Relaxed structures: Be5ZnO6

One point defect at a time was put into Be5ZnO6: Be vacancy (site 5 of 5); O vacancy (site 1 of 6); O interstitial. The perfect cell has 36 atoms. Its lattice was held, and the atoms relaxed.

Be5ZnO6 (Cm), relaxed in LDA:
{"group": "Cm", "cell": {"a": 10.161, "b": 2.729, "c": 6.62, "beta": 105.43}, "sites": [["Be", "2a", 0.0517, 0.5, 0.1019], ["Be", "2a", 0.1063, 0.5, 0.7331], ["Be", "2a", 0.2796, 0, 0.0489], ["Be", "2a", 0.39, 0.5, 0.7862], ["Be", "2a", 0.4488, 0.5, 0.3784], ["O", "2a", 0.0099, 0, 0.6492], ["O", "2a", 0.058, 0, 0.2393], ["O", "2a", 0.1805, 0.5, 0.991], ["O", "2a", 0.2373, 0.5, 0.6429], ["O", "2a", 0.3618, 0, 0.3012], ["O", "2a", 0.4053, 0, 0.9281], ["Zn", "2a", 0.2258, 0, 0.4447]]}

A neutral Be vacancy (site 5 of 5) in Be5ZnO6 (Cm), 36-atom cell, spin-polarized, relaxed in LDA:
35
Lattice="-5.0805 -4.0938 0.022 5.0805 -4.0938 -0.022 -1.7339 0 6.3885" pbc="T T T"
Be -2.331 -4.072 0.327
Be 2.75 -2.751 0.305
Be 0.326 -6.851 0.626
Be 0.326 -4.066 0.626
Be 0.358 -1.365 0.664
O 0.159 -5.458 1.5
O 0.169 -2.729 1.544
O -4.911 -4.094 1.566
O -1.936 -6.824 1.94
O -1.936 -4.093 1.94
O -1.846 -1.365 2.167
Be -1.19 -5.458 2.415
Be 3.923 -4.075 2.415
Be -1.158 -2.748 2.437
Zn 1.525 -5.458 2.743
Zn 1.517 -2.741 2.842
Zn -3.564 -4.082 2.864
O -3.794 -5.458 4.112
O -1.033 -5.458 4.149
O 1.308 -4.133 4.082
O -0.995 -2.755 4.134
O -3.773 -2.69 4.104
O -6.076 -4.068 4.156
Be -0.186 -6.801 4.694
Be -0.186 -4.116 4.694
Be -0.224 -1.365 4.71
Be -2.488 -5.458 5.04
Be 2.617 -4.107 5.014
Be -2.464 -2.716 5.036
O -2.339 -1.365 5.829
O -2.606 -6.83 5.922
O -2.606 -4.087 5.922
O -0.015 -3.906 6.259
O -5.095 -2.917 6.281
O -4.936 -5.458 6.363

A neutral O vacancy (site 1 of 6) in Be5ZnO6 (Cm), 36-atom cell, relaxed in LDA:
35
Lattice="-5.0805 -4.0938 0.022 5.0805 -4.0938 -0.022 -1.7339 0 6.3885" pbc="T T T"
Be 2.767 -5.472 0.307
Be -2.32 -4.094 0.324
Be 2.767 -2.715 0.307
Be 0.355 -6.818 0.649
Be 0.365 -4.094 0.622
Be 0.355 -1.369 0.649
O 0.178 -5.451 1.518
O -4.903 -4.094 1.545
O 0.178 -2.736 1.518
O -1.924 -6.82 1.932
O -1.928 -4.094 1.929
O -1.924 -1.368 1.932
Be -1.174 -5.452 2.417
Be 3.907 -4.094 2.395
Be -1.174 -2.736 2.417
Zn 1.521 -5.438 2.832
Zn 1.521 -2.749 2.832
Zn -3.558 -4.094 2.854
O -3.784 -5.465 4.111
O -1.031 -5.459 4.141
O 1.272 -4.094 4.129
O -3.784 -2.723 4.111
O -1.031 -2.729 4.141
O -6.111 -4.094 4.173
Be -0.191 -6.818 4.677
Be -0.218 -4.094 4.698
Be -0.191 -1.369 4.677
Be -2.482 -5.459 5.023
Be 2.585 -4.094 5.022
Be -2.482 -2.729 5.023
O -2.57 -6.818 5.938
O -2.575 -4.094 5.928
O -2.57 -1.37 5.938
O -4.958 -5.458 6.345
O -4.958 -2.729 6.345

A neutral O interstitial in Be5ZnO6 (Cm), 36-atom cell, relaxed in LDA:
37
Lattice="-5.0805 -4.0938 0.022 5.0805 -4.0938 -0.022 -1.7339 0 6.3885" pbc="T T T"
Be 2.751 -5.433 0.311
Be -2.318 -4.118 0.286
Be 2.762 -2.736 0.266
Be 0.386 -4.125 0.548
Be 0.362 -6.835 0.638
Be 0.377 -1.343 0.629
O 0.245 -2.759 1.364
O 0.203 -5.466 1.498
O -4.874 -4.092 1.565
O -1.932 -4.169 1.82
O -1.939 -6.867 1.899
O -1.874 -1.411 1.919
Be -1.125 -2.825 2.146
Be -1.17 -5.511 2.363
Be 3.929 -4.108 2.399
Zn 1.576 -5.56 2.784
Zn -3.491 -4.116 2.85
Zn 1.477 -2.778 2.805
O -0.725 -3.197 3.635
O 1.435 -4.195 4.043
O -3.79 -5.492 4.095
O -1.011 -5.548 4.114
O -3.792 -2.765 4.121
O -6.067 -4.029 4.173
O -1.255 -2.283 4.539
Be -0.046 -4.303 4.588
Be -0.19 -6.832 4.662
Be -0.132 -1.19 4.751
Be -2.471 -5.487 4.992
Be 2.647 -4.095 5.001
Be -2.625 -2.678 5.164
O -2.562 -6.826 5.921
O -2.578 -4.125 5.893
O -2.62 -1.296 6.008
O 0.134 -4.117 6.23
O -4.947 -2.726 6.335
O -4.928 -5.417 6.355
